Computed properties of RbCuAlF6 (P312)

The starting structure is a calculated one from the Alexandria database (agm005071101).

We optimised the atoms and lattice with plane-wave r2SCAN in VASP, keeping the symmetry. For comparison we relaxed it with PBEsol (GPAW) and the machine-learned potential SevenNet-l3i5.

Computing times, on virtual CPUs of a shared Intel Xeon server
Method | k-points | One run
r2SCAN (VASP) | 7×7×5 | not given
PBEsol (GPAW) | 7×7×5 | 2.4 min on 4 CPUs
rSCAN (GPAW) | 7×7×5 | 2.9 min on 8 CPUs
MS-B86bl (VASP) | 7×7×5 | not given
HSE06 (VASP) | 4×4×3 | not given
HSEsol (VASP) | 4×4×3 | not given
SevenNet-l3i5 | n/a | under 1 s on 1 CPU
PBEsol+DMFT (w2dynamics) | 10×10×6 | not given
One run is the wall time to compute the 9-atom cell from scratch, at fixed geometry with those k-points, plus any analysis of its bands, orbitals and charges, which differs between methods. DMFT's k-points and times are for primitive cells, which can have fewer atoms, and one run covers its bands and all the iterations of its loop.

A machine-learned potential finds that this structure, once disturbed, distorts and gains at least 11 meV per atom. Optical values are for the mean permittivity over polarisations, from direct transitions, broadened by 0.1 eV or more, and lack excitons, local fields and phonons. They have a k-mesh of their own (10×10×8), which can leave them a few per cent off. In tests on transparent crystals, the index at 589 nm was typically 11% too high in PBEsol and 6% too high in r2SCAN. Where d or f shells are partly filled, semilocal DFT can put their empty levels several eV too low, or make an insulator a metal, and the spectrum is then far off. In tests on known crystals, the index and extinction at 193 nm were typically 0.1 off, and at times 0.6. The spins were started parallel, and another order may lie lower.

data_RbCuAlF6
_symmetry_space_group_name_H-M 'P312'
_symmetry_Int_Tables_number 149
_cell_length_a 5.152
_cell_length_b 5.152
_cell_length_c 6.046
_cell_angle_alpha 90
_cell_angle_beta 90
_cell_angle_gamma 120
loop_
_atom_site_label
_atom_site_fract_x
_atom_site_fract_y
_atom_site_fract_z
F1 0.6367 0.0303 0.3282
Al1 0.6667 0.3333 0.5
Cu1 0.3333 0.6667 0.5
Rb1 0 0 0

At 0 K, SevenNet-l3i5 finds it unstable, with imaginary vibration at the zone centre (down to 107i cm⁻¹).

Property | Method and value
Formation energy (eV/atom) | r2SCAN gives −3.005, PBEsol gives −2.690, SevenNet-l3i5 gives −2.777
Spin moment per atom (μB) | r2SCAN gives 0.11, PBEsol gives 0.11
Volume per atom (Å³) | r2SCAN gives 15.44, PBEsol gives 15.55, SevenNet-l3i5 gives 16.24
Reflectance at 589 nm (%) | r2SCAN gives 2.9, PBEsol gives 4.2
Refractive index at 589 nm | r2SCAN gives 1.41, PBEsol gives 1.52
Extinction coefficient at 193 nm | r2SCAN gives 0.01, PBEsol gives 0.02

It has no band gap in r2SCAN, and the states at the Fermi level are mainly Cu d. Dynamical mean-field theory (PBEsol+DMFT in w2dynamics; U = 9.4 eV and J = 0.98 eV on Cu d; a static U of 12 eV on F p) describes the paramagnet at 600 K. Such results depend on U and J. The paramagnet is an insulator, but the Monte Carlo doesn't settle the size of its gap. It has unscreened d moments of up to 1.0 μB.